Relaxed structures: Ag2HgSiSe3Te

In Ag2HgSiSe3Te, a fraction x of the Ag atoms was replaced by Li. Every composition used one cell of 8 atoms with 2 of these sites, and the atoms and the lattice relaxed.

Ag2HgSiSe3Te (Cm), relaxed in N12 (VASP):
{"group": "Cm", "cell": {"a": 8.497, "b": 8.414, "c": 7.31, "beta": 124.66}, "sites": [["Ag", "4b", 0.4953, 0.2649, 0.0018], ["Hg", "2a", 0.0076, 0.5, 0.5029], ["Se", "2a", 0.1214, 0, 0.2912], ["Se", "4b", 0.1245, 0.219, 0.7493], ["Si", "2a", 0.027, 0, 0.527], ["Te", "2a", 0.168, 0.5, 0.2596]]}

LiAgHgSiSe3Te (P1), relaxed in PBEsol (our DFT code):
8
Lattice="-5.8512 0.0063 0.0443 -0.1112 5.8774 -0.0348 2.9471 -2.829 -5.9407" pbc="T T T"
Ag 1.412 1.709 -5.914
Te 0.127 -0.209 -4.47
Se -3.068 3.163 -4.207
Hg -1.388 1.503 -2.908
Si -4.384 4.41 -2.822
Se -3.097 -0.042 -1.427
Se 0.158 3.167 -1.436
Li -4.667 1.32 -0.043

LiAgHgSiSe3Te (P1), relaxed in N12 (VASP):
8
Lattice="-5.8995 -0.0127 0.0313 -0.0931 5.9055 -0.0203 2.9488 -2.8483 -5.9665" pbc="T T T"
Ag 1.425 1.682 -5.927
Te 0.134 -0.222 -4.45
Se -3.126 3.197 -4.228
Hg -1.433 1.517 -2.946
Si -4.419 4.411 -2.817
Se -3.147 -0.095 -1.455
Se 0.189 3.17 -1.459
Li -4.657 1.327 -0.039

Li2HgSiSe3Te (Cm), relaxed in r2SCAN (our DFT code):
{"group": "Cm", "cell": {"a": 8.403, "b": 8.262, "c": 7.168, "beta": 124.8}, "sites": [["Hg", "2a", 0.0091, 0.5, 0.5061], ["Li", "4b", 0.4928, 0.2721, 0.9962], ["Se", "2a", 0.1196, 0, 0.2846], ["Se", "4b", 0.1308, 0.2192, 0.7622], ["Si", "2a", 0.0257, 0, 0.5263], ["Te", "2a", 0.1621, 0.5, 0.2492]]}

Li2HgSiSe3Te (Cm), relaxed in HSE06 (our DFT code):
{"group": "Cm", "cell": {"a": 8.379, "b": 8.233, "c": 7.179, "beta": 124.59}, "sites": [["Hg", "2a", 0.0084, 0.5, 0.5077], ["Li", "4b", 0.4935, 0.2713, 0.9963], ["Se", "2a", 0.1199, 0, 0.2845], ["Se", "4b", 0.1305, 0.2196, 0.7608], ["Si", "2a", 0.0248, 0, 0.5252], ["Te", "2a", 0.1623, 0.5, 0.2513]]}
